Relaxed structures: SnGe7SeTe7

In SnGe7SeTe7, every Sn atom was replaced by Mn, Pt or Pb. Each began in the structure of SnGe7SeTe7, and the atoms and the lattice relaxed within its symmetry.

SnGe7SeTe7 (Cm), relaxed in PBEsol (VASP):
{"group": "Cm", "cell": {"a": 14.187, "b": 4.168, "c": 14.456, "beta": 99.61}, "sites": [["Ge", "2a", 0.0011, 0.5, 0.7577], ["Ge", "2a", 0.0116, 0.5, 0.2488], ["Ge", "2a", 0.0134, 0, 0.0004], ["Ge", "2a", 0.2558, 0.5, 0.6412], ["Ge", "2a", 0.2592, 0, 0.3743], ["Ge", "2a", 0.2619, 0.5, 0.1207], ["Ge", "2a", 0.2657, 0, 0.872], ["Se", "2a", 0.3592, 0.5, 0.8099], ["Sn", "2a", 0.0023, 0, 0.5002], ["Te", "2a", 0.1105, 0, 0.696], ["Te", "2a", 0.1197, 0, 0.1826], ["Te", "2a", 0.1213, 0.5, 0.9357], ["Te", "2a", 0.1247, 0.5, 0.431], ["Te", "2a", 0.3563, 0, 0.5666], ["Te", "2a", 0.3668, 0.5, 0.3048], ["Te", "2a", 0.3707, 0, 0.0581]]}

MnGe7SeTe7 (Cm), spin-polarized, relaxed in PBEsol (VASP):
{"group": "Cm", "cell": {"a": 13.833, "b": 4.125, "c": 14.233, "beta": 99.67}, "sites": [["Ge", "2a", 0.003, 0.5, 0.7545], ["Ge", "2a", 0.0052, 0.5, 0.2526], ["Ge", "2a", 0.0099, 0, 0.9987], ["Ge", "2a", 0.2494, 0, 0.3787], ["Ge", "2a", 0.2578, 0.5, 0.6356], ["Ge", "2a", 0.2591, 0.5, 0.1259], ["Ge", "2a", 0.2649, 0, 0.8686], ["Mn", "2a", 0.4975, 0.5, 0.4995], ["Se", "2a", 0.3666, 0.5, 0.8074], ["Te", "2a", 0.1119, 0, 0.6819], ["Te", "2a", 0.1127, 0.5, 0.4407], ["Te", "2a", 0.1194, 0, 0.1848], ["Te", "2a", 0.1262, 0.5, 0.9341], ["Te", "2a", 0.3708, 0.5, 0.3177], ["Te", "2a", 0.3727, 0, 0.0596], ["Te", "2a", 0.3729, 0, 0.5596]]}

PtGe7SeTe7 (Cm), relaxed in PBEsol (VASP):
{"group": "Cm", "cell": {"a": 13.562, "b": 4.112, "c": 14.225, "beta": 100.62}, "sites": [["Ge", "2a", 0.2411, 0, 0.3825], ["Ge", "2a", 0.2466, 0.5, 0.1288], ["Ge", "2a", 0.2531, 0, 0.87], ["Ge", "2a", 0.2552, 0.5, 0.6305], ["Ge", "2a", 0.4916, 0, 0.7544], ["Ge", "2a", 0.4929, 0, 0.2531], ["Ge", "2a", 0.496, 0.5, 0.9958], ["Pt", "2a", 0.4987, 0.5, 0.5031], ["Se", "2a", 0.3817, 0.5, 0.8053], ["Te", "2a", 0.1131, 0.5, 0.4451], ["Te", "2a", 0.1245, 0, 0.6767], ["Te", "2a", 0.125, 0, 0.1845], ["Te", "2a", 0.1359, 0.5, 0.9332], ["Te", "2a", 0.3781, 0.5, 0.3238], ["Te", "2a", 0.3789, 0, 0.0582], ["Te", "2a", 0.3875, 0, 0.555]]}

PbGe7SeTe7 (Cm), relaxed in PBEsol (VASP):
{"group": "Cm", "cell": {"a": 14.223, "b": 4.179, "c": 14.549, "beta": 99.56}, "sites": [["Ge", "2a", 0.0011, 0.5, 0.7602], ["Ge", "2a", 0.0124, 0.5, 0.248], ["Ge", "2a", 0.0146, 0, 0.0021], ["Ge", "2a", 0.2534, 0.5, 0.6444], ["Ge", "2a", 0.2597, 0, 0.3734], ["Ge", "2a", 0.2629, 0.5, 0.1199], ["Ge", "2a", 0.2654, 0, 0.8733], ["Pb", "2a", 0.0017, 0, 0.5003], ["Se", "2a", 0.358, 0.5, 0.8098], ["Te", "2a", 0.1104, 0, 0.6997], ["Te", "2a", 0.121, 0, 0.1816], ["Te", "2a", 0.1212, 0.5, 0.9359], ["Te", "2a", 0.1283, 0.5, 0.4256], ["Te", "2a", 0.3514, 0, 0.5673], ["Te", "2a", 0.3673, 0.5, 0.3011], ["Te", "2a", 0.3714, 0, 0.0572]]}
